Relaxed structures: RbLaAsCl

Biaxial strain was applied to RbLaAsCl in the (0001) plane. Positive strain is tensile. Indices refer to the conventional cell of the ordered crystal (R3m). The atoms and the rest of the lattice relaxed, so that the only stress is the imposed one.

RbLaAsCl (R3m), -1% biaxial strain in the (0001) plane, relaxed in PBEsol (VASP):
{"group": "R3m", "cell": {"a": 4.387, "c": 23.329}, "sites": [["As", "3a", 0, 0, 0.233], ["Cl", "3a", 0, 0, 0.7618], ["La", "3a", 0, 0, 0.5077], ["Rb", "3a", 0, 0, 0.9975]]}

RbLaAsCl (R3m), -0.5% biaxial strain in the (0001) plane, relaxed in PBEsol (VASP):
{"group": "R3m", "cell": {"a": 4.41, "c": 23.228}, "sites": [["As", "3a", 0, 0, 0.7672], ["Cl", "3a", 0, 0, 0.238], ["La", "3a", 0, 0, 0.4923], ["Rb", "3a", 0, 0, 0.0025]]}

RbLaAsCl (R3m), +0.5% biaxial strain in the (0001) plane, relaxed in PBEsol (VASP):
{"group": "R3m", "cell": {"a": 4.454, "c": 23.021}, "sites": [["As", "3a", 0, 0, 0.2322], ["Cl", "3a", 0, 0, 0.7622], ["La", "3a", 0, 0, 0.5078], ["Rb", "3a", 0, 0, 0.9977]]}

RbLaAsCl (R3m), +1% biaxial strain in the (0001) plane, relaxed in PBEsol (VASP):
{"group": "R3m", "cell": {"a": 4.476, "c": 22.917}, "sites": [["As", "3a", 0, 0, 0.232], ["Cl", "3a", 0, 0, 0.7623], ["La", "3a", 0, 0, 0.5079], ["Rb", "3a", 0, 0, 0.9978]]}

RbLaAsCl (R3m), +1% biaxial strain in the (0001) plane, other dimensions held, relaxed in PBEsol (VASP):
{"group": "R3m", "cell": {"a": 4.476, "c": 23.125}, "sites": [["As", "3a", 0, 0, 0.2319], ["Cl", "3a", 0, 0, 0.7627], ["La", "3a", 0, 0, 0.5081], ["Rb", "3a", 0, 0, 0.9974]]}
